Relaxed structures: V6Al2C

One point defect at a time was put into V6Al2C: Al vacancy; V vacancy (14-fold site). The perfect cell has 36 atoms. Its lattice was held, and the atoms relaxed.

V6Al2C (Immm), relaxed in r2SCAN:
{"group": "Immm", "cell": {"a": 5.645, "b": 5.938, "c": 6.927}, "sites": [["Al", "4j", 0, 0.5, 0.2343], ["C", "2a", 0, 0, 0], ["V", "4i", 0, 0, 0.2836], ["V", "8n", 0.2412, 0.2567, 0.5]]}

A neutral Al vacancy in V6Al2C (Immm), 36-atom cell, relaxed in r2SCAN:
{"group": "Fmm2", "cell": {"a": 11.289, "b": 11.876, "c": 13.853}, "sites": [["Al", "4a", 0, 0, 0.118], ["Al", "4a", 0, 0, 0.6212], ["Al", "4a", 0, 0, 0.8846], ["Al", "8b", 0.25, 0.25, 0.131], ["Al", "8b", 0.25, 0.25, 0.369], ["C", "8c", 0, 0.2461, 0.4994], ["C", "8d", 0.2477, 0, 0.2506], ["V", "8c", 0, 0.2459, 0.8582], ["V", "8c", 0, 0.2479, 0.6416], ["V", "8d", 0.2449, 0, 0.8916], ["V", "8d", 0.2498, 0, 0.1084], ["V", "16e", 0.1176, 0.1217, 0.2521], ["V", "16e", 0.1216, 0.1216, 0.7507], ["V", "16e", 0.1254, 0.1193, 0.4947], ["V", "16e", 0.1287, 0.1305, 0.001]]}

A neutral Al vacancy in V6Al2C (Immm), 36-atom cell, relaxed in PBEsol:
{"group": "Fmm2", "cell": {"a": 11.27, "b": 11.742, "c": 13.801}, "sites": [["Al", "4a", 0, 0, 0.1191], ["Al", "4a", 0, 0, 0.6221], ["Al", "4a", 0, 0, 0.8824], ["Al", "8b", 0.25, 0.25, 0.1299], ["Al", "8b", 0.25, 0.25, 0.3701], ["C", "8c", 0, 0.2476, 0.5001], ["C", "8d", 0.2483, 0, 0.2499], ["V", "8c", 0, 0.2459, 0.8583], ["V", "8c", 0, 0.2484, 0.6425], ["V", "8d", 0.2454, 0, 0.8915], ["V", "8d", 0.2499, 0, 0.6074], ["V", "16e", 0.1179, 0.1207, 0.2534], ["V", "16e", 0.1227, 0.1219, 0.7507], ["V", "16e", 0.1237, 0.12, 0.4941], ["V", "16e", 0.1282, 0.1299, 0.0005]]}

A neutral V vacancy (14-fold site) in V6Al2C (Immm), 36-atom cell, relaxed in r2SCAN:
{"group": "Fmm2", "cell": {"a": 11.289, "b": 11.876, "c": 13.853}, "sites": [["Al", "8c", 0, 0.2447, 0.6175], ["Al", "8c", 0, 0.2475, 0.3798], ["Al", "8d", 0.2474, 0, 0.6297], ["Al", "8d", 0.2491, 0, 0.3689], ["C", "4a", 0, 0, 0.0127], ["C", "4a", 0, 0, 0.5026], ["C", "8b", 0.25, 0.25, 0.2514], ["V", "4a", 0, 0, 0.3603], ["V", "4a", 0, 0, 0.6437], ["V", "4a", 0, 0, 0.8596], ["V", "8b", 0.25, 0.25, 0.1092], ["V", "8b", 0.25, 0.25, 0.3931], ["V", "16e", 0.1189, 0.1237, 0.247], ["V", "16e", 0.1222, 0.1276, 0.7517], ["V", "16e", 0.1238, 0.1195, 0.9978], ["V", "16e", 0.1284, 0.121, 0.4984]]}

A neutral V vacancy (14-fold site) in V6Al2C (Immm), 36-atom cell, relaxed in PBEsol:
{"group": "Fmm2", "cell": {"a": 11.27, "b": 11.742, "c": 13.801}, "sites": [["Al", "8c", 0, 0.2455, 0.618], ["Al", "8c", 0, 0.2479, 0.3794], ["Al", "8d", 0.2478, 0, 0.6294], ["Al", "8d", 0.2489, 0, 0.3691], ["C", "4a", 0, 0, 0.0126], ["C", "4a", 0, 0, 0.5023], ["C", "8b", 0.25, 0.25, 0.2511], ["V", "4a", 0, 0, 0.36], ["V", "4a", 0, 0, 0.6437], ["V", "4a", 0, 0, 0.8596], ["V", "8b", 0.25, 0.25, 0.1086], ["V", "8b", 0.25, 0.25, 0.3932], ["V", "16e", 0.1193, 0.1246, 0.2472], ["V", "16e", 0.1226, 0.1278, 0.7516], ["V", "16e", 0.1246, 0.1195, 0.9981], ["V", "16e", 0.128, 0.121, 0.4986]]}
